Relaxed structures: SnGe2SiO8

A uniaxial stress strained SnGe2SiO8 along [001]. Positive strain is tensile. Indices refer to the conventional cell of the ordered crystal (Immm). The atoms and the rest of the lattice relaxed, so that the only stress is the imposed one.

SnGe2SiO8 (Immm), +1.5% uniaxial strain along [001], relaxed in PBEsol (VASP):
{"group": "Immm", "cell": {"a": 5.824, "b": 6.268, "c": 6.483}, "sites": [["Ge", "4e", 0.2471, 0.5, 0.5], ["O", "4i", 0, 0, 0.1912], ["O", "4j", 0, 0.5, 0.3131], ["O", "8n", 0.2208, 0.1927, 0.5], ["Si", "2c", 0, 0, 0.5], ["Sn", "2d", 0, 0.5, 0]]}

SnGe2SiO8 (Immm), +3% uniaxial strain along [001], relaxed in PBEsol (VASP):
{"group": "Immm", "cell": {"a": 5.8, "b": 6.28, "c": 6.579}, "sites": [["Ge", "4e", 0.2469, 0.5, 0.5], ["O", "4i", 0, 0, 0.1891], ["O", "4j", 0, 0.5, 0.3132], ["O", "8n", 0.2202, 0.1921, 0.5], ["Si", "2c", 0, 0, 0.5], ["Sn", "2d", 0, 0.5, 0]]}

SnGe2SiO8 (Immm), +4.5% uniaxial strain along [001], relaxed in PBEsol (VASP):
{"group": "Immm", "cell": {"a": 5.778, "b": 6.294, "c": 6.675}, "sites": [["Ge", "4e", 0.2467, 0.5, 0.5], ["O", "4i", 0, 0, 0.1868], ["O", "4j", 0, 0.5, 0.3135], ["O", "8n", 0.2198, 0.1914, 0.5], ["Si", "2c", 0, 0, 0.5], ["Sn", "2d", 0, 0.5, 0]]}

SnGe2SiO8 (Immm), +4.5% uniaxial strain along [001], other dimensions held, relaxed in PBEsol (VASP):
{"group": "Immm", "cell": {"a": 5.85, "b": 6.257, "c": 6.675}, "sites": [["Ge", "4e", 0.2465, 0.5, 0.5], ["O", "4i", 0, 0, 0.1868], ["O", "4j", 0, 0.5, 0.3134], ["O", "8n", 0.2197, 0.1914, 0.5], ["Si", "2c", 0, 0, 0.5], ["Sn", "2d", 0, 0.5, 0]]}
